Crystal record: Zr2SSe3 (Pmm2)

This crystal was modelled from Mo2SSe3 (Pmm2; itself made from MoSe2 by substitution) by replacing Mo by Zr.

We optimised the atoms and lattice with plane-wave rVV10 in our DFT code, keeping the symmetry. We then ran EV93 (VASP) on the result. For comparison we relaxed it with r2SCAN+D3(BJ) (VASP).

Computing times, on virtual CPUs of a shared AMD EPYC server
Method | k-points | One run
rVV10 (our DFT code) | 10×3×6 | 1.7 min on 1 CPU
EV93 (VASP) | 10×3×6 | not given
r2SCAN+D3(BJ) (VASP) | 10×3×6 | not given
HISS (our DFT code) | 6×2×3 | 2.1 min on 2 CPUs
HSE06+D3(BJ) (our DFT code) | 10×3×6 | 2.3 min on 12 CPUs
One run is the wall time to compute the 12-atom cell from scratch, at fixed geometry with those k-points, plus any analysis of its bands, orbitals and charges, which differs between methods.

The formation energy's elemental references include the S8 molecule. EV93 is Engel and Vosko's GGA, whose exchange was fitted to atoms' potentials and not to energies. The density of states is a broadened average over interpolated bands, and can be 20% or more from the value at the Fermi level itself. The geometry comes from the rVV10 functional, which tends to make lattice constants too large, by up to about 3%.

The crystal is orthorhombic, Pmm2 (No. 25), with a = 3.702 Å, b = 12.769 Å, c = 6.410 Å. Its sites are S 2g (0, 0.1228, 0.167); Se 2h (1/2, 0.3662, 0.333), 2h (1/2, 0.1323, 0.666), 2g (0, 0.3666, 0.834); Zr 1c (1/2, 0, 0.326), 1b (0, 1/2, 0.167), 1a (0, 0, 0.840), 1d (1/2, 1/2, 0.667).

Method | Formation energy (eV/atom) | Volume per atom (Å³) | Density of states within 0.4 eV of E_F (states/eV per atom)
rVV10 | −1.243 | 25.25 | 0.42
r2SCAN+D3(BJ) | −1.467 | 24.88 | n/a
EV93 | n/a | n/a | 0.35

It has no band gap in rVV10, and the states at the Fermi level are mainly Zr d and Se p. The tight-binding model GFN1-xTB disagrees on the density of states within 0.4 eV of E_F, giving 0.96 states/eV per atom.